Monoclinic Ba2InGaO5 from first principles

This crystal was modelled from Ba2In2O5 (C2/m) by replacing 50% of the In by Ga in an ordered pattern.

HSE06: hybrid DFT (VASP), gave the structure
r2SCAN: meta-GGA DFT (VASP), relaxed for itself
SCAN: meta-GGA DFT (GPAW), at the HSE06 geometry

Computing times, on virtual CPUs of a shared Intel Xeon server
Method | k-points | One run
HSE06 (VASP) | 4×4×3 | not given
r2SCAN (VASP) | 7×7×5 | not given
SCAN (GPAW) | 7×7×5 | 21 min on 2 CPUs
TASK (VASP) | 7×7×5 | not given
r2SCAN0 (VASP) | 4×4×3 | not given
One run is the wall time to compute the 9-atom cell from scratch, at fixed geometry with those k-points, plus any analysis of its bands, orbitals and charges, which differs between methods. Semilocal runs correct the energies, forces and stresses of HSE06 (VASP) for a coarse k-mesh, and a single run's time leaves them out.

The HSE06 k-mesh is coarse, which can put its gap about 0.05 eV off.

Property | Method and value
Band gap (eV) | HSE06 gives 3.54, r2SCAN gives 2.51, SCAN gives 2.45
Formation energy (eV/atom) | HSE06 gives −2.197, r2SCAN gives −2.370
Volume per atom (Å³) | HSE06 gives 16.15, r2SCAN gives 16.17
Harmonic-mean electron mass (m_e) | HSE06 gives 0.345, r2SCAN gives 0.349, SCAN gives 0.340

In HSE06 the gap is indirect. r2SCAN0 typically makes a semiconductor's gap 0.7 eV too wide. The hybrid r2SCAN0 in the program VASP disagrees on the band gap, giving 4.63 eV. The machine-learned potential MACE-MPA-0 has no result, as it relaxes the crystal to another structure.

Its HSE06 energy of mixing from Ba2In2O5 and Ba2Ga2O5 in the C2/m structure is +17 meV/atom.

data_Ba2InGaO5
_symmetry_space_group_name_H-M 'Cm'
_symmetry_Int_Tables_number 8
_cell_length_a 11.394
_cell_length_b 4.207
_cell_length_c 6.293
_cell_angle_alpha 90
_cell_angle_beta 105.54
_cell_angle_gamma 90
loop_
_atom_site_label
_atom_site_fract_x
_atom_site_fract_y
_atom_site_fract_z
O1 0.9891 0 0.9994
O2 0.8586 0 0.4112
O3 0.1527 0 0.569
O4 0.6801 0 0.9589
O5 0.3371 0 0.07
Ga1 0.8506 0 0.1178
In1 0.1502 0 0.8917
Ba1 0.5959 0 0.3205
Ba2 0.3857 0 0.6615